LiCaHSnO4 (P21)

LiCaHSnO4 was modelled from NaCaHSiO4 (P21) by replacing Na by Li, then replacing Si by Sn.

How was it computed?
We optimised the atoms and lattice with plane-wave PBEsol in VASP, keeping the symmetry. We then ran the hybrid PBE0@PBE (GPAW) on the result. For comparison we relaxed it with the machine-learned potential MACE-MPA-0+D3(BJ).

Computing times, on virtual CPUs of a shared server
Method | k-points | One run
PBEsol (VASP) | 5×4×5 | not given
rSCAN (VASP) | 5×4×5 | not given
PBE0@PBE (GPAW) | 3×2×3 | 3.9 min on 4 CPUs
MACE-MPA-0+D3(BJ) | n/a | under 1 s on 1 CPU
One run is the wall time to compute the 16-atom cell from scratch, at fixed geometry with those k-points, plus any analysis of its bands, orbitals and charges, which differs between methods.

Where are the atoms?
The crystal is monoclinic (P21). Its primitive cell in POSCAR format:
LiCaHSnO4
1.0
5.4881 0 0.3254
0 6.8258 0
-2.1818 0 5.142
H O Li Sn Ca
2 8 2 2 2
Direct
0.9789 0.0098 0.4828
0.0211 0.5098 0.5172
0.2896 0.7612 0.1394
0.7104 0.2612 0.8606
0.7138 0.7616 0.7616
0.2862 0.2616 0.2384
0.8037 0.5207 0.3154
0.1963 0.0207 0.6846
0.7992 0.9984 0.3151
0.2008 0.4984 0.6849
0.3726 0.7645 0.806
0.6274 0.2645 0.194
0.6326 0.7551 0.3912
0.3674 0.2551 0.6088
0.9981 0.5118 0.0033
0.0019 0.0118 0.9967

What does the calculation predict?
Method | Band gap (eV) | Formation energy (eV/atom) | Volume per atom (Å³) | Bulk modulus (GPa)
PBEsol | 2.62 | −2.005 | 12.34 | n/a
PBE0@PBE | 5.12 | n/a | n/a | n/a
MACE-MPA-0+D3(BJ) | n/a | −2.147 | 12.57 | 73

In PBEsol the gap is indirect; the valence edge is mainly O p.

What is known of its stability?
At 0 K, MACE-MPA-0+D3(BJ) finds no imaginary vibration at the zone centre.